BaSrF4 (P4/mmm)

This crystal was built from CaF2 (Fm-3m) by replacing Ca by Ba, then making a 1 + 1 superlattice of Ba and Sr (001) planes.

Structure relaxed by PBE in the program GPAW. Also run on that structure: G0W0@PBE (VASP) and r2SCAN (Quantum ESPRESSO). Relaxed separately: the machine-learned potential PET-MAD-S 1.6+D3(BJ).

Computing times, on virtual CPUs of a shared server
Method | k-points | One run
PBE (GPAW) | 6×6×4 | 64 s on 2 CPUs
r2SCAN (Quantum ESPRESSO) | 6×6×4 | not given
HSE06 (PySCF) | 3×3×2 | not given
G0W0@PBE (VASP) | 3×3×2 | not given
PET-MAD-S 1.6+D3(BJ) | n/a | under 1 s on 1 CPU
One run is the wall time to compute the 6-atom cell from scratch, at fixed geometry with those k-points, plus any analysis of its bands, orbitals and charges, which differs between methods.

The G0W0@PBE gap is rough, as its k-mesh is coarse.

The crystal is tetragonal, P4/mmm (No. 123), with a = 4.280 Å, c = 6.106 Å. Its sites are F 4i (0, 1/2, 0.236); Sr 1a (0, 0, 0); Ba 1d (1/2, 1/2, 1/2). Ba has 8 F at 2.68 Å; Sr has 8 F at 2.58 Å.

Property | Method and value
Band gap (eV) | PBE gives 6.44, G0W0@PBE gives 9.45, r2SCAN gives 7.00
Formation energy (eV/atom) | PBE gives −3.872, PET-MAD-S 1.6+D3(BJ) gives −4.270
Volume per atom (Å³) | PBE gives 18.64, PET-MAD-S 1.6+D3(BJ) gives 17.79
Bulk modulus (GPa) | PET-MAD-S 1.6+D3(BJ) gives 67

In PBE the gap is indirect; the valence edge is mainly F p; the conduction edge is mainly F s and Sr s.

At 0 K, PBE finds no imaginary vibration at the zone centre.